Computed properties of ZnSnO3 (P4/mbm)

ZnSnO3 was derived from CaZrO3 (P4/mbm) by replacing Zr by Sn, then replacing Ca by Zn.

VASP relaxed the cell in r2SCAN, with PBE PAW potentials (O, Zn, Sn_d), a 520 eV cutoff, Gaussian smearing of 0.02 eV. That geometry also served for the hybrid HSE06 (VASP). A copy was also relaxed with PBEsol (VASP) and the machine-learned potential MACE-MPA-0.

Computing times, on virtual CPUs of a shared AMD EPYC server
Method | k-points | One run
r2SCAN (VASP) | 5×5×7 | 4.7 min on 1 CPU
PBEsol (VASP) | 5×5×7 | 1.7 min on 1 CPU
r2SCAN+D3(BJ) (VASP) | 5×5×7 | 4.9 min on 1 CPU
TASK (VASP) | 5×5×7 | 19 min on 1 CPU
r2SCANh (VASP) | 3×3×4 | 2.8 min on 16 CPUs
HSE06 (VASP) | 3×3×4 | 3.7 min on 16 CPUs
HSE06+BSE (VASP) | 5×5×6 | 12 min on 16 CPUs
MACE-MPA-0 | n/a | under 1 s on 1 CPU
One run is the wall time to compute the 10-atom cell from scratch, at fixed geometry with those k-points, plus any analysis of its bands, orbitals and charges, which differs between methods. The time of a method with +BSE in its name includes its semilocal bands and screening, but not the run whose gap it borrows.

A machine-learned potential finds that this structure, once disturbed, distorts and gains at least 276 meV per atom. Optical values are for the mean permittivity over polarisations, from direct transitions, broadened by 0.1 eV or more, and lack excitons, local fields and phonons. They have a k-mesh of their own (10×10×14), which can leave them a few per cent off. For HSE06 they come from the transitions of r2SCAN, all moved by the difference between the direct gaps, which can jump by a few tenths of an eV where that gap changes its k-point or its bands. The onset of absorption is not the band gap. In tests on known crystals, it was typically 23% too low in PBEsol and 8% too low in r2SCAN, but 9% too high with the hybrid HSE06. In tests on transparent crystals, the index at 589 nm was typically 11% too high in PBEsol and 6% too high in r2SCAN, and 3 or 4% off with the hybrid HSE06. In tests on known crystals, the index and extinction at 193 nm were typically 0.1 off, and at times 0.6. A method whose gap is too narrow can find absorption in a crystal that is really transparent at that wavelength.

Property | r2SCAN | HSE06 | PBEsol | MACE-MPA-0
Band gap (eV) | 1.01 | 2.00 | 0.36 | n/a
Formation energy (eV/atom) | −1.410 | n/a | −1.277 | −1.364
Volume per atom (Å³) | 11.76 | n/a | 11.78 | 12.16
Onset of strong absorption (10 per μm), in eV | 3.31 | 4.02 | 2.87 | n/a
Reflectance at 589 nm (%) | 14.5 | 13.0 | 17.7 | n/a
Refractive index at 589 nm | 2.22 | 2.12 | 2.42 | n/a
Extinction coefficient at 193 nm | 0.60 | 0.66 | 1.15 | n/a
Harmonic-mean electron mass (m_e) | 0.189 | n/a | 0.135 | n/a

In r2SCAN the gap is indirect; the valence edge is mainly O p; the conduction edge is mainly Zn s and O s.

A sample of this composition has been made, with a cell that fits R3c (quoted by Fan et al., 2014).

At 0 K, PBEsol finds it unstable, with imaginary vibration at the zone centre (down to 195i cm⁻¹).

Tetragonal, P4/mbm (No. 127), with a = 5.515 Å, c = 3.865 Å
O 2b (0, 0, 1/2), 4g (0.341, 0.159, 0)
Zn 2c (0, 1/2, 1/2)
Sn 2a (0, 0, 0)

Zn has 4 O at 2.30 Å; Sn has 6 O at 1.93 to 2.07 Å.